Relaxed structures: CaHf2Ni9

One point defect at a time was put into CaHf2Ni9: Hf-on-Ni antisite (site 2 of 3); Hf vacancy. The perfect cell has 36 atoms. Its lattice was held, and the atoms relaxed.

CaHf2Ni9 (R-3m), spin-polarized, relaxed in r2SCAN:
{"group": "R-3m", "cell": {"a": 4.851, "c": 23.405}, "sites": [["Ca", "3a", 0, 0, 0], ["Hf", "6c", 0, 0, 0.1399], ["Ni", "3b", 0, 0, 0.5], ["Ni", "6c", 0, 0, 0.3336], ["Ni", "18h", 0.0059, 0.503, 0.9144]]}

CaHf2Ni9 (R-3m), spin-polarized, relaxed in PBEsol:
{"group": "R-3m", "cell": {"a": 4.823, "c": 23.352}, "sites": [["Ca", "3a", 0, 0, 0], ["Hf", "6c", 0, 0, 0.1398], ["Ni", "3b", 0, 0, 0.5], ["Ni", "6c", 0, 0, 0.3336], ["Ni", "18h", 0.0053, 0.5027, 0.9143]]}

A neutral Hf-on-Ni antisite (site 2 of 3) in CaHf2Ni9 (R-3m), 36-atom cell, spin-polarized, relaxed in r2SCAN:
36
Lattice="0 2.8007 -7.8016 7.2765 -4.2011 0 -7.2765 -4.2011 0" pbc="T T T"
Ni -0.011 -2.781 -7.794
Ni 4.862 -2.781 -7.794
Hf 2.425 1.383 -7.778
Ni -1.249 -3.5 -5.843
Ni 1.219 -3.526 -5.804
Ni 3.632 -3.526 -5.804
Ni 0.014 -1.379 -5.802
Ni 4.837 -1.379 -5.802
Ni -1.177 0.701 -5.843
Ni -3.588 -3.528 -5.68
Ni -4.851 -1.335 -5.715
Ni 1.162 0.674 -5.68
Hf -0.021 -5.589 -4.521
Hf -2.404 -1.388 -4.521
Hf 2.425 -1.424 -4.543
Ni -0.067 -2.836 -3.939
Ni 4.918 -2.836 -3.939
Ni -4.851 -2.73 -3.862
Hf -2.432 -4.193 -3.251
Hf 2.425 -4.215 -3.255
Hf 0.006 0.008 -3.251
Ni -4.851 -4.205 -2.081
Ni 1.208 -2.107 -2.116
Ni 3.643 -2.107 -2.116
Ni -1.209 -6.273 -1.998
Ni 1.18 -6.308 -1.973
Ni 0.018 -4.22 -2.006
Ni 4.833 -4.22 -2.006
Ni -3.605 -2.106 -1.973
Ni -1.217 -2.072 -1.998
Ca -0.184 -8.284 0
Ca 2.425 -4.437 -0.001
Ca -2.241 -4.083 0
Ni -4.851 -2.971 -0.008
Ni 0.161 -2.728 -0.015
Ni 4.69 -2.728 -0.015

A neutral Hf-on-Ni antisite (site 2 of 3) in CaHf2Ni9 (R-3m), 36-atom cell, spin-polarized, relaxed in PBEsol:
36
Lattice="0 2.7848 -7.7841 7.2351 -4.1772 0 -7.2351 -4.1772 0" pbc="T T T"
Ni -0.012 -2.765 -7.778
Ni 4.835 -2.765 -7.778
Hf 2.412 1.375 -7.759
Ni -1.241 -3.478 -5.832
Ni 1.211 -3.506 -5.794
Ni 3.613 -3.506 -5.794
Ni 0.014 -1.371 -5.791
Ni 4.809 -1.371 -5.791
Ni -1.171 0.699 -5.832
Ni -3.57 -3.506 -5.664
Ni -4.823 -1.331 -5.7
Ni 1.158 0.671 -5.664
Hf -0.024 -5.556 -4.515
Hf -2.388 -1.379 -4.515
Hf 2.412 -1.419 -4.538
Ni -0.067 -2.82 -3.929
Ni 4.89 -2.82 -3.929
Ni -4.823 -2.713 -3.85
Hf -2.417 -4.167 -3.242
Hf 2.412 -4.195 -3.246
Hf 0.005 0.01 -3.242
Ni -4.823 -4.184 -2.076
Ni 1.204 -2.093 -2.112
Ni 3.619 -2.093 -2.112
Ni 1.174 -6.274 -1.965
Ni -1.204 -6.237 -1.992
Ni 0.019 -4.195 -2
Ni 4.805 -4.195 -2
Ni -3.585 -2.097 -1.965
Ni -1.208 -2.06 -1.992
Ca -0.179 -8.239 -0.001
Ca 2.412 -4.407 -0.002
Ca -2.232 -4.062 -0.001
Ni -4.823 -2.95 -0.006
Ni 0.156 -2.715 -0.015
Ni 4.667 -2.715 -0.015

A neutral Hf vacancy in CaHf2Ni9 (R-3m), 36-atom cell, spin-polarized, relaxed in r2SCAN:
35
Lattice="0 2.8007 -7.8016 7.2765 -4.2011 0 -7.2765 -4.2011 0" pbc="T T T"
Ni 0 -2.804 -7.784
Ni -4.846 -0.027 -7.799
Ni 4.846 -0.027 -7.799
Ni 0 0.052 -7.796
Ca 0 -5.592 -7.562
Ni -3.623 -3.514 -5.823
Ni 3.623 -3.514 -5.823
Ni -1.265 -3.447 -5.806
Ni 1.265 -3.447 -5.806
Ni -4.78 -1.39 -5.801
Ni 0 -1.37 -5.819
Ni 4.78 -1.39 -5.801
Ni -1.234 0.637 -5.793
Ni 1.234 0.637 -5.793
Hf -2.425 -1.401 -4.482
Hf 2.425 -1.401 -4.482
Ni -4.787 -2.842 -3.898
Ni 4.787 -2.842 -3.898
Ni 0 -2.726 -3.905
Hf -2.17 -4.351 -3.414
Hf 2.17 -4.351 -3.414
Hf 0 0.264 -3.358
Ni -4.816 -4.23 -2.011
Ni 4.816 -4.23 -2.011
Ni -3.591 -2.116 -2.022
Ni 3.591 -2.116 -2.022
Ni -1.216 -2.044 -2.017
Ni 1.216 -2.044 -2.017
Ni -1.21 -6.304 -1.924
Ni 1.21 -6.304 -1.924
Ni 0 -4.195 -1.929
Ca -2.427 -4.202 -0.026
Ca 2.427 -4.202 -0.026
Ni -2.405 -1.395 -0.008
Ni 2.405 -1.395 -0.008

A neutral Hf vacancy in CaHf2Ni9 (R-3m), 36-atom cell, spin-polarized, relaxed in PBEsol:
35
Lattice="0 2.7848 -7.7841 7.2351 -4.1772 0 -7.2351 -4.1772 0" pbc="T T T"
Ni 0 -2.79 -7.766
Ni -4.815 -0.027 -7.78
Ni 4.815 -0.027 -7.78
Ni 0 0.053 -7.778
Ca 0 -5.559 -7.56
Ni -3.604 -3.492 -5.807
Ni 3.604 -3.492 -5.807
Ni -1.254 -3.433 -5.785
Ni 1.254 -3.433 -5.785
Ni -4.76 -1.382 -5.781
Ni 0 -1.365 -5.804
Ni 4.76 -1.382 -5.781
Ni -1.224 0.64 -5.775
Ni 1.224 0.64 -5.775
Hf -2.411 -1.392 -4.478
Hf 2.411 -1.392 -4.478
Ni -4.766 -2.822 -3.89
Ni 4.766 -2.822 -3.89
Ni 0 -2.719 -3.897
Hf -2.174 -4.317 -3.397
Hf 2.174 -4.317 -3.397
Hf 0 0.25 -3.349
Ni -4.788 -4.204 -2.009
Ni 4.788 -4.204 -2.009
Ni -3.572 -2.105 -2.021
Ni 3.572 -2.105 -2.021
Ni -1.207 -2.034 -2.015
Ni 1.207 -2.034 -2.015
Ni -1.206 -6.27 -1.927
Ni 1.206 -6.27 -1.927
Ni 0 -4.171 -1.933
Ca -2.41 -4.179 -0.023
Ca 2.41 -4.179 -0.023
Ni -2.395 -1.388 -0.01
Ni 2.395 -1.388 -0.01
